Relaxed structures: SiS2

Films of SiS2 with (110) faces were cut to different thicknesses. Each has the bulk's composition, and bare surfaces. The in-plane lattice was held at the bulk's, and all atoms relaxed.

The (110) surface of SiS2 (I-42d), 6.0 Å film, relaxed in PBE (Quantum ESPRESSO):
9
Lattice="5.9064 -0.0009 0 -0.5243 5.8831 0 0 0 17.2742" pbc="T T F"
S 4.18 3.707 5.631
S 2.312 0.812 6.802
Si 3.005 2.836 6.926
S 2.033 3.707 8.612
Si 2.503 5.815 8.637
S 5.086 0.587 8.663
Si -0.392 5.579 10.348
S 2.087 0.566 10.473
S 4.751 4.331 11.643

The (110) surface of SiS2 (I-42d), 8.0 Å film, relaxed in PBE (Quantum ESPRESSO):
12
Lattice="5.9064 -0.0009 0 -0.5243 5.8831 0 0 0 19.2681" pbc="T T F"
S 4.322 3.71 5.714
S 2.307 0.868 6.804
Si 3.053 2.876 6.942
S 1.934 3.757 8.521
Si 2.45 5.852 8.639
S 5.034 0.584 8.756
S 2.081 0.584 10.512
Si -0.503 5.853 10.629
S 4.887 3.757 10.747
Si 0.1 2.876 12.327
S 5.26 0.867 12.464
S 1.368 3.71 13.554

The (110) surface of SiS2 (I-42d), 10.0 Å film, relaxed in PBE (Quantum ESPRESSO):
15
Lattice="5.9064 -0.0009 0 -0.5243 5.8831 0 0 0 21.2621" pbc="T T F"
S 4.319 3.713 5.72
S 2.31 0.862 6.79
Si 3.046 2.873 6.941
S 1.925 3.748 8.523
Si 2.435 5.843 8.63
S 5.02 0.579 8.759
S 2.061 0.627 10.479
Si -0.514 5.874 10.631
S 4.94 3.773 10.783
S 5.25 0.831 12.503
Si -0.222 2.939 12.632
S 1.819 3.632 12.739
Si 2.79 2.593 14.321
S 4.728 3.505 14.472
S 2.067 1.252 15.542

The (110) surface of SiS2 (I-42d), 12.0 Å film, relaxed in PBE (Quantum ESPRESSO):
18
Lattice="5.9064 -0.0009 0 -0.5243 5.8831 0 0 0 23.256" pbc="T T F"
S 4.306 3.717 5.705
S 2.309 0.864 6.789
Si 3.043 2.876 6.935
S 1.931 3.752 8.523
Si 2.44 5.847 8.629
S 5.028 0.578 8.746
S 2.072 0.632 10.48
Si 0.019 0.005 10.623
S 4.943 3.787 10.786
S 5.205 0.845 12.47
Si -0.243 2.946 12.633
S 1.809 3.573 12.776
S 4.766 3.519 14.51
Si 2.702 2.906 14.627
S 2.193 0.81 14.733
Si 2.781 5.818 16.321
S 2.047 3.806 16.467
S 4.568 0.776 17.551
